Computed properties of Mg2Cd2ZnS5 (Imm2)

The starting structure is that of CdS (F-43m), with 2/5 of the Cd replaced by Mg and 1/5 of the Cd replaced by Zn in one ordered arrangement.

The geometry is from HSE06 (our DFT code, 420 eV cutoff) under symmetry constraints. Single-point runs followed with the hybrid HSE12s+SOC (our DFT code). Values from r2SCAN (our DFT code) follow a separate relaxation.

Computing times, on virtual CPUs of a shared AMD EPYC server
Method | k-points | One run
HSE06 (our DFT code) | 7×7×7 | 86 s on 12 CPUs
HSE06 (VASP) | 4×4×4 | not given
r2SCAN (our DFT code) | 7×7×7 | 91 s on 2 CPUs
r2SCAN+D3(BJ)-ATM (our DFT code) | 7×7×7 | 1.8 min on 1 CPU
HSE12s+SOC (our DFT code) | 4×4×4 | 10 min on 8 CPUs
One run is the wall time to compute the 10-atom cell from scratch, at fixed geometry with those k-points, plus any analysis of its bands, orbitals and charges, which differs between methods. Semilocal runs correct the energies, forces and stresses of HSE06 (VASP) and HSE12s+SOC (our DFT code) for a coarse k-mesh, and a single run's time leaves them out.

The formation energy's elemental references include the S8 molecule. HSE12s is a refit of the screened hybrid HSE06, with more exact exchange of half the range.

Orthorhombic, Imm2 (No. 44), with a = 4.028 Å, b = 4.029 Å, c = 28.567 Å
Mg 2a (0, 0, 0.0045), 2a (0, 0, 0.7991)
S 2b (0, 1/2, 0.3479), 2b (1/2, 0, 0.2504), 2b (0, 1/2, 0.1426), 2b (1/2, 0, 0.0534), 2b (1/2, 0, 0.4558)
Zn 2a (0, 0, 0.5981)
Cd 2a (0, 0, 0.4018), 2a (0, 0, 0.1964)

Mg has 4 S at 2.45 Å; Zn has 4 S at 2.38 Å; Cd has 4 S at 2.53 to 2.54 Å.

Property | Method and value
Band gap (eV) | HSE06 gives 3.06, r2SCAN gives 2.52, HSE12s+SOC gives 3.14
Formation energy (eV/atom) | HSE06 gives −1.129, r2SCAN gives −1.185
Volume per atom (Å³) | HSE06 gives 23.18, r2SCAN gives 23.05
Harmonic-mean electron mass (m_e) | r2SCAN gives 0.221, HSE12s+SOC gives 0.224
Harmonic-mean hole mass (m_e) | r2SCAN gives 0.60, HSE12s+SOC gives 0.61

In HSE06 the gap is direct; the valence edge is mainly S p; the conduction edge is mainly S s and Cd s.

At 0 K, PBEsol in our DFT code finds no imaginary vibration at the zone centre.